Orthorhombic MoRhAg from first principles

MoRhAg was derived from MoRhCu (Imm2) by replacing Cu by Ag.

The geometry is from PBEsol (our DFT code, 420 eV cutoff) under symmetry constraints. Values from the hybrid HSE06 (our DFT code) follow a separate relaxation.

Computing times, on virtual CPUs of a shared AMD EPYC server
Method | k-points | One run
PBEsol (our DFT code) | 14×14×14 | 80 s on 1 CPU
r2SCAN (our DFT code) | 14×14×14 | 2 min on 1 CPU
r2SCAN-L (VASP) | 14×14×14 | not given
HSEsol (our DFT code) | 11×11×11 | 36 s on 6 CPUs
HSE06 (our DFT code) | 11×11×11 | 37 s on 6 CPUs
One run is the wall time to compute the 3-atom cell from scratch, at fixed geometry with those k-points, plus any analysis of its bands, orbitals and charges, which differs between methods.

The plasma energy is the unscreened one, from the bands' slopes on the Fermi surface, which was sampled on a fine grid of its own, and not on the k-mesh. It is not the plasmon's energy, which is shifted by transitions between bands. Among metals that have been measured, Drude fits to optical data mostly come within 10% of such values for simple and noble metals. They are up to about 40% lower for transition metals and their compounds, and lower still for strongly correlated ones. The mean over directions is a root mean square. The product ρλ of resistivity and mean free path follows from the Fermi surface alone, which was sampled on a fine grid of its own, and not on the k-mesh. It assumes one mean free path λ for all electrons, and gives neither ρ nor λ by itself. The smaller it is, the less resistivity a thin film's or wire's surfaces add. As a guide to real films it is rough: among metals that have been measured, fits to resistivity against thickness match it for some, and are larger for most, at times tenfold. The mean over directions is a harmonic one. HSE06 tends to make a metal's bands too wide and its moments too large, so a GGA is often nearer to measurement.

The crystal is orthorhombic (Imm2). Its primitive cell in POSCAR format:
MoRhAg
1.0
-2.7645 0 0
0 3.8774 0
1.3822 -1.9387 -4.1601
Ag Mo Rh
1 1 1
Direct
0.3337 0.3337 0.6674
0.0081 0.0081 0.0163
0.6608 0.6608 0.3215

Property | Method and value
Formation energy (eV/atom) | PBEsol gives 0.162, HSE06 gives 0.240
Volume per atom (Å³) | PBEsol gives 14.86, HSE06 gives 15.03
Drude plasma energy (mean over directions), in eV | PBEsol gives 4.80
Resistivity times mean free path, ρλ (mean over directions), in 10⁻¹⁶ Ω m² | PBEsol gives 10.25

It has no band gap in PBEsol, and the states at the Fermi level are mainly Mo d and Rh d. It has none in HSEsol or HSE06 either.

At 0 K, PBEsol finds no imaginary vibration at the zone centre, though the machine-learned potential PET-OMat-S finds it unstable, with imaginary vibration in a supercell of 48 atoms (down to 85i cm⁻¹). In PBEsol it is unstable against its elements.